Hexagonal TaAs2 from first principles

This crystal was derived from TaSi2 (P6422) by replacing Si by As.

We optimised the atoms and lattice with plane-wave PBEsol in our DFT code, keeping the symmetry. For comparison we relaxed it with the hybrid HSE06 (our DFT code) and the machine-learned potential PET-MAD-S 1.6.

Computing times, on virtual CPUs of a shared AMD EPYC server
Method | k-points | One run
PBEsol (our DFT code) | 7×7×5 | 24 s on 1 CPU
r2SCAN (VASP) | 7×7×5 | not given
OFR2 (VASP) | 7×7×5 | not given
HSE06 (our DFT code) | 7×7×5 | 62 s on 6 CPUs
RPA@r2SCAN (VASP) | n/a | not given
PET-MAD-S 1.6 | n/a | under 1 s on 1 CPU
One run is the wall time to compute the 9-atom cell from scratch, at fixed geometry with those k-points, plus any analysis of its bands, orbitals and charges, which differs between methods. The RPA's time for a cell covers about twenty starts of its program, on the primitive cell and several k-meshes, which count as one run.

HSE06 tends to make a metal's bands too wide and its moments too large, so a GGA is often nearer to measurement. The density of states is a broadened average over interpolated bands, and can be 20% or more from the value at the Fermi level itself.

The crystal is hexagonal (P6422). Its primitive cell in JSON:
{"lattice_angstrom": [[4.8338, 0.0, 0.0], [-2.4169, 4.1862, 0.0], [0.0, 0.0, 7.2855]], "species": ["As", "As", "As", "As", "As", "As", "Ta", "Ta", "Ta"], "fractional": [[0.1651, 0.3303, 0.0], [0.8349, 0.1651, 0.6667], [0.6697, 0.8349, 0.3333], [0.8349, 0.6697, 0.0], [0.1651, 0.8349, 0.6667], [0.3303, 0.1651, 0.3333], [0.5, 0.0, 0.0], [0.5, 0.5, 0.6667], [0.0, 0.5, 0.3333]]}

Method | Formation energy (eV/atom) | Volume per atom (Å³) | Bulk modulus (GPa) | Density of states at E_F (states/eV per atom)
PBEsol | −0.176 | 16.38 | 160 | 0.54
HSE06 | −0.158 | 16.50 | 162 | 0.44
PET-MAD-S 1.6 | −0.084 | 16.67 | n/a | n/a

It has no band gap in PBEsol, and the states at the Fermi level are mainly Ta d and As p. It has none in HSE06 either.

A sample of this composition has been made, with a cell that fits C2/m (Yuan et al., 2016).

At 0 K, PBEsol finds no imaginary vibration at the zone centre, though PET-MAD-S 1.6 finds a vibration that is very soft or unstable. The RPA's numerical error is about 5 meV per atom in a crystal with a clear gap and 15 in one without, or at times three times that, so it doesn't resolve smaller differences. In RPA@r2SCAN (VASP), at the PBEsol geometry and so with some strain energy, this crystal's formation energy from the elements is −0.126 eV/atom.